Computed properties of Hg5S2Se3 (Imm2)

Hg5S2Se3 was modelled from Zn5S2Se3 (Imm2; itself made from ZnSe by substitution) by replacing Zn by Hg.

Structure relaxed by r2SCAN in our DFT code. Relaxed separately: PBEsol (our DFT code).

Computing times, on virtual CPUs of a shared AMD EPYC server
Method | k-points | One run
r2SCAN (our DFT code) | 6×6×6 | 2.5 min on 2 CPUs
PBEsol (our DFT code) | 6×6×6 | 2.1 min on 1 CPU
MS1 (VASP) | 6×6×6 | not given
HSE06 (our DFT code) | 4×4×4 | 2.3 min on 4 CPUs
One run is the wall time to compute the 10-atom cell from scratch, at fixed geometry with those k-points, plus any analysis of its bands, orbitals and charges, which differs between methods.

The formation energy's elemental references include the S8 molecule. For the thermal conductivity, force constants were fitted to randomly displaced supercells, with k-meshes of their own, for the phonons' Boltzmann equation with three-phonon, four-phonon and isotope scattering. The crystal is perfect, ordered and at its 0 K volume, and conduction and scattering by electrons are left out. With PBEsol, half of about 90 measured crystals came within a fifth and nine in ten within a factor of 1.7, not counting the softest and most anharmonic, for which no value is given. Heat that tunnels between modes is added, by Wigner's formula. Where a gap was too narrow for Born charges, long-range dipole forces are left out, which in tests changed a value by up to about 10%. Where vibrations are sensitive to thermal motion, as here, PBEsol has typically come out a sixth too low. A random alloy can conduct several times less than an ordered one, and tens of times less if its masses differ widely.

Formation energy (eV/atom): r2SCAN gives −0.241, PBEsol gives −0.202
Volume per atom (Å³): r2SCAN gives 28.09, PBEsol gives 27.38
Mean lattice thermal conductivity at 300 K (W/(m K)): PBEsol gives 0.9
Bulk modulus (GPa): PBEsol gives 54

It has no band gap in r2SCAN.

At 0 K, r2SCAN finds no imaginary vibration at the zone centre.

The crystal is orthorhombic (Imm2). Its primitive cell in extended XYZ format, in Å:
10
Lattice="-4.2975 0 0 0 0 -6.0768 2.1488 -10.755 -3.0384" pbc="T T T"
S 0 -2.102 -4.538
S -2.149 -8.653 -7.577
Hg 0 0 -6.037
Hg -2.149 -2.181 -3.099
Hg 0 -4.162 -6.036
Hg -2.149 -6.593 -2.998
Hg 0 -8.574 -6.137
Se -2.149 0 -1.535
Se -2.149 -4.324 -1.53
Se 0 -6.431 -4.569